Relaxed structures: In5P3As2

The amount of Si in In5P3As2 was varied, by putting it in place of one As atom (site 1 of 2) in cells of 30 and 20 atoms. In each cell the atoms and the lattice relaxed.

In5P3As2 (Cm), relaxed in r2SCAN:
{"group": "Cm", "cell": {"a": 14.035, "b": 4.235, "c": 10.369, "beta": 119.53}, "sites": [["As", "2a", 0.002, 0, 0.7519], ["As", "2a", 0.1992, 0, 0.5491], ["In", "2a", 0.0003, 0, 0.0053], ["In", "2a", 0.0948, 0.5, 0.3938], ["In", "2a", 0.2063, 0, 0.8079], ["In", "2a", 0.2978, 0.5, 0.1995], ["In", "2a", 0.4008, 0, 0.5935], ["P", "2a", 0.0994, 0.5, 0.1498], ["P", "2a", 0.3024, 0.5, 0.9551], ["P", "2a", 0.3968, 0, 0.3441]]}

Si substituting for As (site 1 of 2) in In5P3As2 (Cm), 16.7% Si, relaxed in r2SCAN:
30
Lattice="-7.0252 -6.3224 -0.0157 -7.0252 6.3224 -0.0157 5.0891 0 -9.0282" pbc="T T T"
In -1.938 2.107 -9.033
P 0.59 -2.11 -8.629
P -6.435 0.003 -8.644
P 0.606 2.107 -8.642
In -5.812 -2.108 -7.322
In 1.214 0 -7.306
In -5.742 2.107 -7.322
As -3.228 -2.098 -6.798
As 3.797 -0.009 -6.782
Si -3.236 2.107 -6.812
In -2.607 -4.215 -5.362
In -2.614 0.062 -5.388
In -2.614 4.153 -5.388
As -7.034 -2.094 -4.979
As -0.009 -0.013 -4.963
As -7.034 2.107 -4.996
In -6.351 -4.215 -3.584
In -6.338 0.012 -3.57
In -6.338 4.203 -3.57
P -3.829 -4.215 -3.116
P -3.816 -0.005 -3.118
P -3.816 4.22 -3.118
In -3.168 -2.109 -1.796
In -10.193 0.001 -1.812
In -3.166 2.107 -1.813
P -7.661 -4.215 -1.377
P -7.661 0.012 -1.378
P -7.661 4.203 -1.378
In -7.012 -2.1 -0.068
In 0.013 -0.007 -0.053

Si substituting for As (site 1 of 2) in In5P3As2 (Cm), 16.7% Si, relaxed in PBE:
30
Lattice="-7.0952 -6.3855 -0.0141 -7.0952 6.3855 -0.0141 5.1419 0 -9.12" pbc="T T T"
In -1.955 2.129 -9.124
P 0.6 -2.132 -8.718
P -6.495 0.004 -8.732
P 0.612 2.129 -8.732
In -5.869 -2.13 -7.399
In 1.226 0.001 -7.385
In -5.795 2.129 -7.4
As -3.258 -2.118 -6.866
As 3.837 -0.01 -6.852
Si -3.267 2.129 -6.882
In -2.634 -4.257 -5.408
In -2.645 0.067 -5.439
In -2.645 4.19 -5.439
As -7.105 -2.116 -5.029
As -0.01 -0.013 -5.014
As -7.1 2.129 -5.046
In -6.41 -4.257 -3.616
In -6.4 0.012 -3.598
In -6.4 4.245 -3.598
P -3.865 -4.257 -3.141
P -3.854 -0.004 -3.147
P -3.854 4.261 -3.147
In -3.198 -2.128 -1.814
In -10.293 0 -1.828
In -3.197 2.129 -1.829
P -7.737 -4.257 -1.391
P -7.737 0.012 -1.387
P -7.737 4.245 -1.387
In -7.079 -2.123 -0.071
In 0.017 -0.006 -0.057

Si substituting for As (site 1 of 2) in In5P3As2 (Cm), 25% Si, relaxed in r2SCAN:
20
Lattice="-7.0181 2.0779 -0.0224 0.0119 8.3512 -0.0007 -1.9463 -2.0898 -9.1246" pbc="T T T"
P -6.434 -0.008 -8.733
P -6.426 4.161 -8.741
In -5.764 2.081 -7.392
In -5.809 6.247 -7.394
Si -3.237 2.087 -6.901
As -3.218 6.259 -6.861
In -2.625 0.061 -5.399
In -2.602 4.107 -5.398
As -7.035 2.075 -5.064
As -7.016 6.264 -5.04
In -6.338 4.157 -3.615
In -6.337 8.357 -3.601
P -3.815 4.176 -3.148
P -3.812 8.343 -3.147
In -3.164 2.082 -1.81
In -3.156 6.259 -1.807
P -0.627 2.093 -1.39
P -0.623 6.257 -1.385
In -7.005 2.079 -0.075
In -0.003 4.174 -0.002

Si substituting for As (site 1 of 2) in In5P3As2 (Cm), 25% Si, relaxed in PBE:
20
Lattice="-7.0874 2.1006 -0.023 0.0099 8.4354 -0.0006 -1.9653 -2.1104 -9.2142" pbc="T T T"
P -6.497 -0.005 -8.821
P -6.491 4.203 -8.83
In -5.818 2.104 -7.471
In -5.868 6.311 -7.474
Si -3.269 2.109 -6.97
As -3.251 6.323 -6.929
In -2.653 0.067 -5.45
In -2.634 4.145 -5.448
As -7.103 2.097 -5.115
As -7.089 6.328 -5.092
In -6.4 4.201 -3.646
In -6.401 8.442 -3.631
P -3.854 4.218 -3.176
P -3.852 8.428 -3.176
In -3.195 2.103 -1.828
In -3.188 6.324 -1.827
P -0.634 2.116 -1.401
P -0.632 6.319 -1.395
In -7.073 2.102 -0.081
In -0.003 4.215 -0.001
